Magnetic moments of LaMnF7 (P21)

The starting structure is that of EuSnF7 (P21), with Sn replaced by Mn, and Eu replaced by La.

Method
VASP relaxed the atoms and the lattice in PBE+U, with PBE PAW potentials (F, Mn_pv, La), a 520 eV cutoff, Gaussian smearing of 0.05 eV, U = 3.9 eV on Mn d and 4×4×3 k-points along the computed cell's own vectors. r2SCAN was run once at that geometry, with no U, from the same starting spins. The spins are collinear and spin–orbit coupling is left out, so no moment has an orbital part. An atom's moment is the part within a sphere round it, so the atoms' moments needn't add up to the cell's. In a test, such moments on V to Ni lay typically 0.2 to 0.4 μB from measured ordered moments. In a test, a search of spin orders like the one below ended with antiparallel spins for three in four known antiferromagnets, and with parallel ones for seven in eight ferromagnets.

Computing times, on virtual CPUs of a shared Intel Xeon server
Method | k-points | Work | Runs | Total CPU time
PBE+U (VASP) | 4×4×3 | 1 cell of 18 atoms, relaxed | 3 | 93 min
r2SCAN (VASP) | 4×4×3 | 1 cell of 18 atoms, fixed geometry | 1 | 2.1 h
A total includes any relaxation, mostly from another method's geometry, and further runs for band edges, spin states, other properties or references, whose cells and meshes can differ.

The PBE+U formation energy is against the pure elements, each relaxed by the same method but with no U on Mn. It includes the fitted corrections of Wang et al. (2021) that the Materials Project uses: −0.462 eV for each F and −1.668 eV for each Mn. In a test on known compounds, such values lay typically 0.05 eV per atom from measured enthalpies, and over 0.18 in one case of ten. It doesn't show whether the crystal is stable against other compounds.

Structure
The crystal is monoclinic, P21 (No. 4), with a = 6.152 Å, b = 5.655 Å, c = 8.297 Å, β = 102.1°. These and the sites are of the conventional cell, and the computed one has 18 atoms.

Element | Site | Position | Spin moment in PBE+U (μB) | Spin moment in r2SCAN (μB)
F | 2a | 0.4718, 0.4859, 0.2771 | 0.00 | 0.02
F | 2a | 0.0763, 0.4159, 0.0305 | 0.00 | 0.00
F | 2a | 0.4830, 0.0285, 0.2598 | 0.00 | 0.02
F | 2a | 0.7333, 0.2539, 0.5050 | 0.00 | 0.02
F | 2a | 0.9202, 0.0521, 0.2886 | 0.00 | 0.03
F | 2a | 0.1063, 0.0128, 0.7009 | 0.00 | 0.02
F | 2a | 0.6459, 0.2842, 0.0533 | 0.00 | 0.03
Mn | 2a | 0.6934, 0.2668, 0.2791 | 2.95 | 2.80
La | 2a | 0.1653, 0.7541, 0.1909 | −0.01 | 0.00

Results
Property | Method and value
Net spin moment of the 18-atom cell | PBE+U gives 6.00 μB, r2SCAN gives 6.00 μB
Formation energy | PBE+U gives −3.421 eV/atom
Volume | PBE+U gives 15.68 Å³ per atom

In PBE+U the state given has parallel spins, and a gap at the computed k-points. Its spins started with sizes of 5 μB on Mn. The crystal was first relaxed from a start with parallel spins, and one other pattern of signs was then tried at that geometry. The first state is the one given. The other had antiparallel spins that cancel, and lay within 1 meV per atom of Mn of it, above or below. So small a difference leaves the true order open. The relaxation kept the symmetry of the atoms and their starting spins. Any distortions of under 0.02 Å were then averaged out.